Monoclinic Sr5Ga2 from first principles

The starting structure is a calculated one from the Alexandria database (agm005531366).

We optimised the atoms and lattice with plane-wave r2SCAN in our DFT code, keeping the symmetry. We then ran the hybrid HSE06 (our DFT code) on the result. For comparison we relaxed it with PBEsol (our DFT code) and the machine-learned potential PET-OMAD-S.

Computing times, on virtual CPUs of a shared AMD EPYC server
Method | k-points | One run
r2SCAN (our DFT code) | 5×5×4 | 99 s on 2 CPUs
r2SCAN (VASP) | 5×5×4 | not given
PBEsol (our DFT code) | 5×5×4 | 88 s on 2 CPUs
r2SCAN+D3(BJ) (our DFT code) | 5×5×4 | 58 s on 2 CPUs
HSE06 (our DFT code) | 5×5×4 | 2.1 min on 12 CPUs
PET-OMAD-S | n/a | under 1 s on 1 CPU
One run is the wall time to compute the 14-atom cell from scratch, at fixed geometry with those k-points, plus any analysis of its bands, orbitals and charges, which differs between methods.

HSE06 tends to make a metal's bands too wide and its moments too large, so a GGA is often nearer to measurement. The density of states is a broadened average over interpolated bands, and can be 20% or more from the value at the Fermi level itself.

Property | r2SCAN | HSE06 | PBEsol | PET-OMAD-S
Formation energy (eV/atom) | −0.277 | n/a | −0.225 | −0.233
Volume per atom (Å³) | 40.63 | n/a | 38.74 | 38.69
Bulk modulus (GPa) | n/a | n/a | 19 | 19
Density of states within 0.4 eV of E_F (states/eV per atom) | 0.96 | 0.77 | 1.06 | n/a
Shear modulus (GPa) | n/a | n/a | 9 | 8
Debye temperature from elasticity (K) | n/a | n/a | 156 | 145
Highest phonon at Γ (cm⁻¹) | n/a | n/a | 132 | 130

It has no band gap in r2SCAN. It has none in HSE06 either.

At 0 K, PBEsol finds no imaginary vibration at the zone centre.

The crystal is monoclinic (C2/c). Its primitive cell in extended XYZ format, in Å:
14
Lattice="9.2166 -3.7644 -0.03 9.2166 3.7644 -0.03 -1.3484 0 8.2022" pbc="T T T"
Ga 10.485 -2.13 4.695
Ga 6.6 2.13 3.447
Ga 5.926 -2.13 7.548
Ga 11.159 2.13 0.594
Sr 8.88 -3.264 2.021
Sr 8.205 3.264 6.122
Sr 9.579 -0.86 7.554
Sr 7.506 0.86 0.589
Sr 6.832 -0.86 4.69
Sr 10.253 0.86 3.453
Sr 3.571 0.538 2.646
Sr 13.514 -0.538 5.496
Sr 14.188 0.538 1.395
Sr 2.896 -0.538 6.747